Relaxed structures: YbPdTl

In YbPdTl, one Tl atom in 9 was replaced by Zn, Ga or In. All runs used one cell of 27 atoms, in which the atoms and the lattice relaxed.

YbPdTl (P31m), relaxed in r2SCAN:
{"group": "P31m", "cell": {"a": 7.748, "c": 3.869}, "sites": [["Pd", "1a", 0, 0, 0.9997], ["Pd", "2b", "1/3", "2/3", 0.4997], ["Tl", "3c", 0, 0.2676, 0.5], ["Yb", "3c", 0, 0.5996, 0.0003]]}

YbPdTl (P31m), relaxed in HSE06:
{"group": "P31m", "cell": {"a": 7.801, "c": 4.011}, "sites": [["Pd", "1a", 0, 0, 0.9992], ["Pd", "2b", "1/3", "2/3", 0.4998], ["Tl", "3c", 0, 0.2633, 0.4998], ["Yb", "3c", 0, 0.5984, 0.0006]]}

Zn substituting for Tl in YbPdTl (P31m), 1 in 9, relaxed in r2SCAN:
27
Lattice="3.8447 -6.6592 -3.8676 -7.6952 -0.0023 -3.8696 3.8496 6.6631 -3.8696" pbc="T T T"
Pd -0.057 0.1 -11.495
Tl -1.042 -1.797 -9.664
Tl 2.077 0.004 -9.664
Zn -1.036 1.795 -9.665
Yb 1.532 -2.653 -7.751
Yb -3.091 0.019 -7.758
Pd -0.062 0.107 -7.847
Yb 1.529 2.686 -7.758
Yb -2.36 -4.005 -7.719
Yb 4.649 0.041 -7.719
Yb -2.281 3.951 -7.73
Tl -1.039 -1.758 -5.855
Tl 2.042 0.021 -5.855
Tl 2.821 -4.886 -5.821
Pd -0.004 -4.425 -5.834
Pd -3.902 -2.338 -5.8
Pd 3.834 -2.209 -5.834
Tl -5.665 -0.032 -5.759
Tl -1.023 1.773 -5.795
Pd -3.86 2.197 -5.778
Pd 3.975 2.21 -5.8
Pd 0.027 4.442 -5.778
Tl 2.86 4.889 -5.759
Yb 1.56 -2.701 -3.861
Yb -3.074 -0.029 -3.866
Pd 0.015 -0.026 -3.877
Yb 1.562 2.648 -3.866

Zn substituting for Tl in YbPdTl (P31m), 1 in 9, relaxed in PBEsol:
27
Lattice="3.8166 -6.6105 -3.8164 -7.6349 0 -3.8181 3.8175 6.612 -3.8181" pbc="T T T"
Pd -0.055 0.095 -11.332
Tl -1.037 -1.792 -9.534
Tl 2.07 0.002 -9.534
Zn -1.036 1.794 -9.537
Pd -0.062 0.107 -7.753
Yb 1.523 -2.638 -7.652
Yb -3.074 0.021 -7.658
Yb 1.519 2.672 -7.658
Yb -2.344 -3.975 -7.612
Yb 4.615 0.042 -7.612
Yb -2.263 3.92 -7.623
Pd 0.002 -4.391 -5.761
Pd 3.802 -2.197 -5.761
Tl -1.025 -1.74 -5.788
Tl 2.02 0.017 -5.788
Tl 2.803 -4.854 -5.743
Pd -3.865 -2.301 -5.725
Tl -5.624 -0.03 -5.674
Tl -1.014 1.756 -5.719
Pd -3.829 2.178 -5.694
Pd 3.926 2.197 -5.725
Pd 0.029 4.405 -5.694
Tl 2.838 4.856 -5.674
Yb 1.548 -2.681 -3.812
Yb -3.047 -0.034 -3.816
Pd 0.017 -0.029 -3.826
Yb 1.552 2.622 -3.816

Zn substituting for Tl in YbPdTl (P31m), 1 in 9, relaxed in HSE06:
27
Lattice="3.871 -6.7048 -4.0045 -7.7615 -0.0091 -4.0083 3.8886 6.7171 -4.0083" pbc="T T T"
Pd -0.044 0.076 -11.936
Tl -1.042 -1.767 -10.007
Tl 2.051 0.019 -10.007
Zn -1.012 1.753 -10.004
Pd -0.045 0.078 -8.086
Yb -2.372 -4.025 -8.002
Yb 1.544 -2.675 -8.023
Yb -3.128 0.011 -8.023
Yb 4.671 0.042 -8.002
Yb 1.555 2.714 -8.023
Yb -2.303 3.988 -8
Tl 2.855 -4.945 -6.034
Pd -0.01 -4.464 -6.036
Pd -3.948 -2.358 -6.004
Pd 3.871 -2.224 -6.036
Tl -1.046 -1.76 -6.048
Tl -5.744 -0.026 -5.985
Tl 2.047 0.026 -6.048
Tl -1.018 1.764 -6.001
Pd -3.892 2.219 -5.991
Pd 4.016 2.24 -6.004
Pd 0.024 4.48 -5.991
Tl 2.895 4.962 -5.985
Yb 1.571 -2.721 -4.008
Yb -3.121 -0.024 -4.009
Pd 0.013 -0.023 -4.024
Yb 1.581 2.691 -4.009

Ga substituting for Tl in YbPdTl (P31m), 1 in 9, relaxed in r2SCAN:
27
Lattice="3.8499 -6.6682 -3.8571 -7.7021 0.0002 -3.8599 3.8509 6.6703 -3.8599" pbc="T T T"
Pd -0.081 0.141 -11.41
Tl -1.047 -1.828 -9.642
Tl 2.106 -0.007 -9.642
Ga -1.055 1.828 -9.647
Pd -0.092 0.159 -7.896
Yb -2.36 -4.006 -7.691
Yb 1.539 -2.666 -7.736
Yb -3.113 0.018 -7.744
Yb 4.649 0.041 -7.691
Yb 1.541 2.705 -7.744
Yb -2.274 3.939 -7.703
Tl -1.023 -1.737 -5.866
Tl 2.016 0.018 -5.866
Tl 2.827 -4.896 -5.798
Pd 0.001 -4.422 -5.824
Pd -3.899 -2.349 -5.788
Pd 3.829 -2.212 -5.824
Tl -1.017 1.761 -5.783
Pd -3.862 2.186 -5.755
Pd 3.984 2.202 -5.788
Pd 0.038 4.438 -5.755
Tl -5.677 -0.039 -5.714
Tl 2.872 4.897 -5.714
Yb 1.56 -2.702 -3.854
Yb -3.063 -0.037 -3.856
Pd 0.019 -0.032 -3.855
Yb 1.563 2.634 -3.856

Ga substituting for Tl in YbPdTl (P31m), 1 in 9, relaxed in PBEsol:
27
Lattice="3.8186 -6.6139 -3.808 -7.6405 -0.0006 -3.8103 3.8208 6.6165 -3.8103" pbc="T T T"
Pd -0.074 0.129 -11.261
Tl -1.044 -1.816 -9.517
Tl 2.095 -0.004 -9.517
Ga -1.05 1.818 -9.522
Pd -0.086 0.149 -7.797
Yb -2.342 -3.973 -7.592
Yb 1.529 -2.648 -7.641
Yb -3.097 0.016 -7.645
Yb 4.612 0.041 -7.592
Yb 1.534 2.69 -7.645
Yb -2.257 3.909 -7.598
Pd 0.004 -4.386 -5.755
Pd 3.796 -2.197 -5.755
Tl -1.014 -1.72 -5.798
Tl 1.997 0.018 -5.798
Tl 2.806 -4.86 -5.722
Pd -3.866 -2.318 -5.714
Tl -1.007 1.745 -5.712
Pd -3.83 2.167 -5.675
Pd 3.941 2.189 -5.714
Pd 0.038 4.4 -5.675
Tl -5.635 -0.037 -5.636
Tl 2.85 4.862 -5.636
Yb 1.546 -2.678 -3.809
Yb -3.037 -0.04 -3.806
Pd 0.02 -0.034 -3.807
Yb 1.553 2.61 -3.806

Ga substituting for Tl in YbPdTl (P31m), 1 in 9, relaxed in HSE06:
27
Lattice="3.8735 -6.7091 -3.9945 -7.7635 -0.008 -3.9973 3.8887 6.7194 -3.9973" pbc="T T T"
Pd -0.075 0.13 -11.826
Tl -1.052 -1.807 -9.985
Tl 2.091 0.007 -9.985
Ga -1.038 1.798 -9.987
Pd -0.086 0.149 -8.168
Yb -2.367 -4.027 -7.966
Yb 1.555 -2.693 -8.016
Yb -3.152 0.007 -8.011
Yb 4.671 0.036 -7.966
Yb 1.57 2.734 -8.011
Yb -2.293 3.972 -7.967
Tl -1.017 -1.729 -6.069
Tl 2.006 0.016 -6.069
Tl 2.861 -4.955 -5.994
Pd 0.004 -4.453 -6.026
Pd -3.947 -2.386 -5.989
Pd 3.855 -2.23 -6.026
Tl -1.008 1.746 -6.003
Pd -3.893 2.2 -5.967
Pd 4.04 2.225 -5.989
Pd 0.041 4.472 -5.967
Tl -5.758 -0.037 -5.927
Tl 2.911 4.968 -5.927
Yb 1.57 -2.719 -3.994
Yb -3.1 -0.032 -3.997
Pd 0.015 -0.026 -3.999
Yb 1.577 2.668 -3.997

In substituting for Tl in YbPdTl (P31m), 1 in 9, relaxed in r2SCAN:
27
Lattice="3.861 -6.6874 -3.8762 -7.7359 -0.0079 -3.8764 3.8748 6.6955 -3.8764" pbc="T T T"
Tl -1.042 -1.779 -9.695
Tl 2.062 0.013 -9.695
In -1.011 1.751 -9.691
Yb -2.326 -4.006 -7.76
Yb 1.54 -2.667 -7.755
Pd -0.018 0.032 -7.766
Yb 4.632 0.011 -7.76
Yb -3.109 -0.006 -7.746
Yb 1.56 2.69 -7.746
Yb -2.311 4.002 -7.748
Tl 2.824 -4.892 -5.822
Pd -0.008 -4.453 -5.829
Pd -3.895 -2.305 -5.81
Pd 3.861 -2.22 -5.829
Tl -1.047 -1.781 -5.82
Tl -5.667 -0.017 -5.804
Tl 2.066 0.016 -5.82
Tl -1.034 1.791 -5.807
Pd -3.87 2.226 -5.807
Pd 3.943 2.22 -5.81
Pd 0.008 4.465 -5.807
Tl 2.848 4.899 -5.804
Pd 3.843 -6.656 -3.869
Yb 1.548 -2.682 -3.875
Yb -3.1 -0.011 -3.872
Pd 0.003 -0.005 -3.874
Yb 1.56 2.68 -3.872

In substituting for Tl in YbPdTl (P31m), 1 in 9, relaxed in PBEsol:
27
Lattice="3.8315 -6.6363 -3.8256 -7.6736 -0.006 -3.8258 3.842 6.6425 -3.8258" pbc="T T T"
Tl -1.033 -1.767 -9.567
Tl 2.047 0.011 -9.567
In -1.008 1.745 -9.563
Yb -2.307 -3.975 -7.657
Yb 1.53 -2.65 -7.654
Pd -0.016 0.028 -7.666
Yb 4.596 0.01 -7.657
Yb -3.086 -0.006 -7.646
Yb 1.548 2.669 -7.646
Yb -2.293 3.972 -7.644
Pd -0.006 -4.42 -5.754
Pd 3.83 -2.205 -5.754
Tl 2.804 -4.856 -5.745
Pd -3.86 -2.277 -5.734
Tl -1.036 -1.768 -5.746
Tl -5.624 -0.015 -5.728
Tl 2.049 0.013 -5.746
Tl -1.026 1.777 -5.734
Pd -3.839 2.208 -5.732
Pd 3.902 2.205 -5.734
Pd 0.007 4.429 -5.732
Tl 2.825 4.863 -5.728
Pd 3.815 -6.607 -3.815
Yb 1.537 -2.662 -3.827
Yb -3.076 -0.011 -3.823
Pd 0.002 -0.004 -3.825
Yb 1.547 2.658 -3.823

In substituting for Tl in YbPdTl (P31m), 1 in 9, relaxed in HSE06:
27
Lattice="3.8893 -6.7365 -4.0123 -7.7929 -0.008 -4.0127 3.9033 6.7448 -4.0127" pbc="T T T"
Tl -1.038 -1.764 -10.035
Tl 2.047 0.017 -10.035
In -1.003 1.737 -10.03
Yb -2.339 -4.028 -8.032
Yb 1.556 -2.695 -8.028
Yb -3.143 -0.008 -8.014
Pd -0.019 0.033 -8.044
Yb 4.658 0.011 -8.032
Yb 1.578 2.718 -8.014
Yb -2.325 4.027 -8.015
Tl 2.861 -4.956 -6.028
Pd -0.007 -4.485 -6.034
Pd -3.926 -2.329 -6.013
Pd 3.887 -2.237 -6.034
Tl -1.037 -1.769 -6.027
Tl -5.745 -0.016 -6.009
Tl 2.05 0.014 -6.027
Tl -1.025 1.776 -6.014
Pd -3.898 2.242 -6.012
Pd 3.98 2.236 -6.013
Pd 0.007 4.497 -6.012
Tl 2.886 4.967 -6.009
Pd 3.869 -6.702 -4.001
Yb 1.564 -2.709 -4.013
Yb -3.132 -0.01 -4.01
Pd 0.003 -0.005 -4.015
Yb 1.575 2.708 -4.01
